Relaxed structures: AuGaS2

Films of AuGaS2 with (11-20) faces were cut to different thicknesses. Each has the bulk's composition, and bare surfaces. Indices refer to the conventional cell of the ordered crystal (R-3m). The in-plane lattice was held at the bulk's, and all atoms relaxed.

AuGaS2 (R-3m), relaxed in HSE06:
{"group": "R-3m", "cell": {"a": 3.62, "c": 21.466}, "sites": [["Au", "3a", 0, 0, 0], ["Ga", "3b", 0, 0, 0.5], ["S", "6c", 0, 0, 0.1069]]}

AuGaS2 (R-3m), relaxed in r2SCAN+D3(BJ):
{"group": "R-3m", "cell": {"a": 3.574, "c": 21.469}, "sites": [["Au", "3a", 0, 0, 0], ["Ga", "3b", 0, 0, 0.5], ["S", "6c", 0, 0, 0.1064]]}

The (11-20) surface of AuGaS2 (R-3m), 3.6 Å film, relaxed in HSE06:
8
Lattice="7.4542 -0.0133 0 -1.7469 6.0211 0 0 0 14.7911" pbc="T T F"
S 4.526 1.889 6.278
S 1.181 4.118 6.278
Au -0.873 3.011 6.582
Ga 3.727 -0.007 7.429
Ga 2.854 3.004 7.362
Au 0 0 8.209
S 2.054 1.108 8.513
S 3.653 4.9 8.513

The (11-20) surface of AuGaS2 (R-3m), 3.6 Å film, relaxed in PBEsol:
8
Lattice="7.4227 0 0 -1.7288 5.9589 0 0 0 14.7911" pbc="T T F"
S 4.546 1.88 6.292
S 1.147 4.079 6.292
Au -0.864 2.979 6.692
Ga 2.847 2.979 7.349
Ga 3.711 0 7.443
Au 0 0 8.099
S 2.012 1.1 8.499
S 3.682 4.859 8.499

The (11-20) surface of AuGaS2 (R-3m), 3.6 Å film, relaxed in r2SCAN:
8
Lattice="7.4631 -0.0018 0 -1.7397 5.9965 0 0 0 14.7911" pbc="T T F"
S 4.553 1.889 6.293
S 1.17 4.106 6.293
Au -0.87 2.998 6.653
Ga 3.732 -0.001 7.438
Ga 2.862 2.997 7.353
Au 0 0 8.139
S 2.04 1.107 8.498
S 3.683 4.887 8.498

The (11-20) surface of AuGaS2 (R-3m), 3.6 Å film, relaxed in r2SCAN+D3(BJ):
8
Lattice="7.4479 0.0121 0 -1.725 5.9458 0 0 0 14.7911" pbc="T T F"
S 4.548 1.878 6.281
S 1.175 4.08 6.281
Au -0.863 2.973 6.655
Ga 3.724 0.006 7.44
Ga 2.861 2.979 7.351
Au 0 0 8.136
S 2.037 1.107 8.511
S 3.686 4.851 8.511

The (11-20) surface of AuGaS2 (R-3m), 5.4 Å film, relaxed in HSE06 (doubtful: the cell's symmetry or starting geometry may have kept it from a lower structure):
12
Lattice="7.4542 -0.0133 0 -1.7469 6.0211 0 0 0 16.5823" pbc="T T F"
S 4.377 2.161 6.37
S 1.33 3.847 6.37
Au -0.873 3.011 6.535
Ga 3.727 -0.007 6.761
Au 0 0 8.291
S 2.103 0.785 8.291
Ga 2.854 3.004 8.291
S 3.605 5.223 8.291
Ga 3.727 -0.007 9.821
Au -0.873 3.011 10.048
S 4.377 2.161 10.212
S 1.33 3.847 10.212

The (11-20) surface of AuGaS2 (R-3m), 5.4 Å film, relaxed in PBEsol (doubtful: the cell's symmetry or starting geometry may have kept it from a lower structure):
12
Lattice="7.4227 0 0 -1.7288 5.9589 0 0 0 16.5823" pbc="T T F"
S 4.377 2.182 6.4
S 1.316 3.777 6.4
Au -0.864 2.979 6.723
Ga 3.711 0 6.772
Au 0 0 8.291
S 2.084 0.773 8.291
Ga 2.847 2.979 8.291
S 3.61 5.186 8.291
Ga 3.711 0 9.811
Au -0.864 2.979 9.859
S 4.377 2.182 10.183
S 1.316 3.777 10.183

The (11-20) surface of AuGaS2 (R-3m), 5.4 Å film, relaxed in r2SCAN (doubtful: the cell's symmetry or starting geometry may have kept it from a lower structure):
12
Lattice="7.4631 -0.0018 0 -1.7397 5.9965 0 0 0 16.5823" pbc="T T F"
S 4.397 2.171 6.384
S 1.326 3.824 6.384
Au -0.87 2.998 6.649
Ga 3.732 -0.001 6.769
Au 0 0 8.291
S 2.098 0.782 8.291
Ga 2.862 2.997 8.291
S 3.625 5.212 8.291
Ga 3.732 -0.001 9.813
Au -0.87 2.998 9.933
S 4.397 2.171 10.199
S 1.326 3.824 10.199

The (11-20) surface of AuGaS2 (R-3m), 5.4 Å film, relaxed in r2SCAN+D3(BJ) (doubtful: the cell's symmetry or starting geometry may have kept it from a lower structure):
12
Lattice="7.4479 0.0121 0 -1.725 5.9458 0 0 0 16.5823" pbc="T T F"
S 4.391 2.172 6.383
S 1.332 3.786 6.383
Au -0.863 2.973 6.661
Ga 3.724 0.006 6.764
Au 0 0 8.291
S 2.097 0.776 8.291
Ga 2.861 2.979 8.291
S 3.626 5.182 8.291
Ga 3.724 0.006 9.818
Au -0.863 2.973 9.922
S 4.391 2.172 10.2
S 1.332 3.786 10.2

The (11-20) surface of AuGaS2 (R-3m), 7.2 Å film, relaxed in HSE06:
16
Lattice="7.4542 -0.0133 0 -1.7469 6.0211 0 0 0 18.3734" pbc="T T F"
S 4.526 1.889 5.615
S 1.181 4.119 5.615
Au -0.873 3.011 5.924
Ga 2.854 3.004 6.698
Ga 3.727 -0.007 6.767
Au 0 0 7.522
S 2.044 1.106 7.838
S 3.663 4.902 7.838
S 4.536 1.891 10.535
S 1.171 4.116 10.535
Au -0.873 3.011 10.851
Ga 2.854 3.004 11.606
Ga 3.727 -0.007 11.675
Au 0 0 12.449
S 2.055 1.108 12.758
S 3.653 4.899 12.758

The (11-20) surface of AuGaS2 (R-3m), 7.2 Å film, relaxed in PBEsol:
16
Lattice="7.4227 0 0 -1.7288 5.9589 0 0 0 18.3734" pbc="T T F"
S 4.548 1.882 6.059
S 1.146 4.077 6.059
Au -0.864 2.979 6.515
Ga 2.847 2.979 7.122
Ga 3.711 0 7.208
Au 0 0 7.904
S 2.001 1.095 8.26
S 3.693 4.864 8.26
S 4.558 1.884 10.114
S 1.136 4.075 10.114
Au -0.864 2.979 10.469
Ga 2.847 2.979 11.166
Ga 3.711 0 11.251
Au 0 0 11.859
S 2.011 1.097 12.314
S 3.683 4.862 12.314

The (11-20) surface of AuGaS2 (R-3m), 7.2 Å film, relaxed in r2SCAN:
16
Lattice="7.4631 -0.0018 0 -1.7397 5.9965 0 0 0 18.3734" pbc="T T F"
S 4.554 1.889 5.957
S 1.17 4.106 5.957
Au -0.87 2.998 6.355
Ga 2.862 2.997 7.015
Ga 3.732 -0.001 7.1
Au 0 0 7.811
S 2.023 1.103 8.142
S 3.701 4.891 8.142
S 4.57 1.893 10.232
S 1.153 4.101 10.232
Au -0.87 2.998 10.563
Ga 2.862 2.997 11.274
Ga 3.732 -0.001 11.359
Au 0 0 12.018
S 2.039 1.108 12.416
S 3.684 4.887 12.416

The (11-20) surface of AuGaS2 (R-3m), 7.2 Å film, relaxed in r2SCAN+D3(BJ):
16
Lattice="7.4479 0.0121 0 -1.725 5.9458 0 0 0 18.3734" pbc="T T F"
S 4.553 1.878 6.018
S 1.17 4.08 6.018
Au -0.863 2.973 6.453
Ga 2.861 2.979 7.077
Ga 3.724 0.006 7.169
Au 0 0 7.886
S 2.016 1.102 8.214
S 3.707 4.855 8.214
S 4.569 1.883 10.16
S 1.154 4.075 10.16
Au -0.863 2.973 10.488
Ga 2.861 2.979 11.205
Ga 3.724 0.006 11.296
Au 0 0 11.92
S 2.032 1.107 12.355
S 3.691 4.851 12.355
